Relaxed structures: Cs2TaOBrCl4

In Cs2TaOBrCl4, every Cl atom was replaced by F or I. Each began in the structure of Cs2TaOBrCl4, and the atoms and the lattice relaxed within its symmetry.

Cs2TaOBrCl4 (I4mm), relaxed in r2SCAN+D3(BJ)-ATM (our DFT code):
{"group": "I4mm", "cell": {"a": 7.162, "c": 10.774}, "sites": [["Br", "2a", 0, 0, 0.4906], ["Cl", "8c", 0.2364, 0.2364, 0.2499], ["Cs", "4b", 0, 0.5, 0.4989], ["O", "2a", 0, 0, 0.0658], ["Ta", "2a", 0, 0, 0.2271]]}

Cs2TaOBrCl4 (I4mm), relaxed in OFR2 (VASP):
{"group": "I4mm", "cell": {"a": 7.084, "c": 10.654}, "sites": [["Br", "2a", 0, 0, 0.4911], ["Cl", "8c", 0.2382, 0.2382, 0.2502], ["Cs", "4b", 0, 0.5, 0.4992], ["O", "2a", 0, 0, 0.0628], ["Ta", "2a", 0, 0, 0.2273]]}

Cs2TaOBrCl4 (I4mm), relaxed in WC (SIESTA):
{"group": "I4mm", "cell": {"a": 7.019, "c": 10.429}, "sites": [["Br", "2a", 0, 0, 0.4958], ["Cl", "8c", 0.2397, 0.2397, 0.2507], ["Cs", "4b", 0, 0.5, 0.498], ["O", "2a", 0, 0, 0.059], ["Ta", "2a", 0, 0, 0.227]]}

Cs2TaOBrF4 (I4mm), unstable to distortion according to a learned potential, relaxed in PBEsol (our DFT code):
{"group": "I4mm", "cell": {"a": 6.859, "c": 9.83}, "sites": [["Br", "2a", 0, 0, 0.5255], ["Cs", "4b", 0, 0.5, 0.4641], ["F", "8c", 0.1974, 0.1974, 0.2614], ["O", "2a", 0, 0, 0.0512], ["Ta", "2a", 0, 0, 0.2301]]}

Cs2TaOBrF4 (I4mm), unstable to distortion according to a learned potential, relaxed in OFR2 (VASP):
{"group": "I4mm", "cell": {"a": 6.849, "c": 9.161}, "sites": [["Br", "2a", 0, 0, 0.5387], ["Cs", "4b", 0, 0.5, 0.4763], ["F", "8c", 0.199, 0.199, 0.2571], ["O", "2a", 0, 0, 0.034], ["Ta", "2a", 0, 0, 0.2267]]}

Cs2TaOBrF4 (I4mm), unstable to distortion according to a learned potential, relaxed in WC (SIESTA):
{"group": "I4mm", "cell": {"a": 6.76, "c": 9.254}, "sites": [["Br", "2a", 0, 0, 0.5413], ["Cs", "4b", 0, 0.5, 0.4641], ["F", "8c", 0.2009, 0.2009, 0.2608], ["O", "2a", 0, 0, 0.0388], ["Ta", "2a", 0, 0, 0.2293]]}

Cs2TaOI4Br (I4mm), unstable to distortion according to a learned potential, relaxed in PBEsol (our DFT code):
{"group": "I4mm", "cell": {"a": 7.876, "c": 11.315}, "sites": [["Br", "2a", 0, 0, 0.4761], ["Cs", "4b", 0, 0.5, 0.4991], ["I", "8c", 0.2498, 0.2498, 0.2491], ["O", "2a", 0, 0, 0.0783], ["Ta", "2a", 0, 0, 0.2316]]}

Cs2TaOI4Br (I4mm), unstable to distortion according to a learned potential, relaxed in r2SCAN+D3(BJ)-ATM (our DFT code):
{"group": "I4mm", "cell": {"a": 8.001, "c": 11.297}, "sites": [["Br", "2a", 0, 0, 0.4782], ["Cs", "4b", 0, 0.5, 0.4989], ["I", "8c", 0.2477, 0.2477, 0.2487], ["O", "2a", 0, 0, 0.0786], ["Ta", "2a", 0, 0, 0.2315]]}

Cs2TaOI4Br (I4mm), unstable to distortion according to a learned potential, relaxed in OFR2 (VASP):
{"group": "I4mm", "cell": {"a": 7.903, "c": 11.189}, "sites": [["Br", "2a", 0, 0, 0.4785], ["Cs", "4b", 0, 0.5, 0.4994], ["I", "8c", 0.2492, 0.2492, 0.2489], ["O", "2a", 0, 0, 0.076], ["Ta", "2a", 0, 0, 0.2318]]}

Cs2TaOI4Br (I4mm), unstable to distortion according to a learned potential, relaxed in WC (SIESTA):
{"group": "I4mm", "cell": {"a": 7.75, "c": 11.018}, "sites": [["Br", "2a", 0, 0, 0.4811], ["Cs", "4b", 0, 0.5, 0.4989], ["I", "8c", 0.2467, 0.2467, 0.7495], ["O", "2a", 0, 0, 0.0728], ["Ta", "2a", 0, 0, 0.2309]]}
